Relaxed structures: Pd2Si

In Pd2Si, every Pd atom was replaced by Ni or Pt. Each began in the structure of Pd2Si, and the atoms and the lattice relaxed within its symmetry.

Pd2Si (Fm-3m), relaxed in optB86b-vdW (VASP):
{"group": "Fm-3m", "cell": {"a": 5.698}, "sites": [["Pd", "8c", 0.25, 0.25, 0.25], ["Si", "4a", 0, 0, 0]]}

Pd2Si (Fm-3m), relaxed in vdW-DF3-opt1 (Quantum ESPRESSO):
{"group": "Fm-3m", "cell": {"a": 5.688}, "sites": [["Pd", "8c", 0.25, 0.25, 0.25], ["Si", "4a", 0, 0, 0]]}

Pd2Si (Fm-3m), relaxed in HSE06 (VASP):
{"group": "Fm-3m", "cell": {"a": 5.676}, "sites": [["Pd", "8c", 0.25, 0.25, 0.25], ["Si", "4a", 0, 0, 0]]}

Ni2Si (Fm-3m), relaxed in PBEsol (Quantum ESPRESSO):
{"group": "Fm-3m", "cell": {"a": 5.254}, "sites": [["Ni", "8c", 0.25, 0.25, 0.25], ["Si", "4a", 0, 0, 0]]}

Ni2Si (Fm-3m), relaxed in optB86b-vdW (VASP):
{"group": "Fm-3m", "cell": {"a": 5.291}, "sites": [["Ni", "8c", 0.25, 0.25, 0.25], ["Si", "4a", 0, 0, 0]]}

Ni2Si (Fm-3m), relaxed in HSE06 (VASP):
{"group": "Fm-3m", "cell": {"a": 5.246}, "sites": [["Ni", "8c", 0.25, 0.25, 0.25], ["Si", "4a", 0, 0, 0]]}

Pt2Si (Fm-3m), relaxed in PBEsol (Quantum ESPRESSO):
{"group": "Fm-3m", "cell": {"a": 5.671}, "sites": [["Pt", "8c", 0.25, 0.25, 0.25], ["Si", "4a", 0, 0, 0]]}

Pt2Si (Fm-3m), relaxed in optB86b-vdW (VASP):
{"group": "Fm-3m", "cell": {"a": 5.72}, "sites": [["Pt", "8c", 0.25, 0.25, 0.25], ["Si", "4a", 0, 0, 0]]}

Pt2Si (Fm-3m), relaxed in HSE06 (VASP):
{"group": "Fm-3m", "cell": {"a": 5.683}, "sites": [["Pt", "8c", 0.25, 0.25, 0.25], ["Si", "4a", 0, 0, 0]]}

Pt2Si (Fm-3m), relaxed in LDA (SIESTA):
{"group": "Fm-3m", "cell": {"a": 5.646}, "sites": [["Pt", "8c", 0.25, 0.25, 0.25], ["Si", "4a", 0, 0, 0]]}

Ni2Si (Fm-3m), held on the lattice of Pd2Si, spin-polarized, relaxed in PBEsol (Quantum ESPRESSO):
{"group": "Fm-3m", "cell": {"a": 5.658}, "sites": [["Ni", "8c", 0.25, 0.25, 0.25], ["Si", "4a", 0, 0, 0]]}

Ni2Si (Fm-3m), held on the lattice of Pd2Si, spin-polarized, relaxed in optB86b-vdW (VASP):
{"group": "Fm-3m", "cell": {"a": 5.698}, "sites": [["Ni", "8c", 0.25, 0.25, 0.25], ["Si", "4a", 0, 0, 0]]}

Ni2Si (Fm-3m), held on the lattice of Pd2Si, spin-polarized, relaxed in HSE06 (VASP):
{"group": "Fm-3m", "cell": {"a": 5.676}, "sites": [["Ni", "8c", 0.25, 0.25, 0.25], ["Si", "4a", 0, 0, 0]]}

Ni2Si (Fm-3m), held on the lattice of Pd2Si, spin-polarized, relaxed in LDA (SIESTA):
{"group": "Fm-3m", "cell": {"a": 5.611}, "sites": [["Ni", "8c", 0.25, 0.25, 0.25], ["Si", "4a", 0, 0, 0]]}
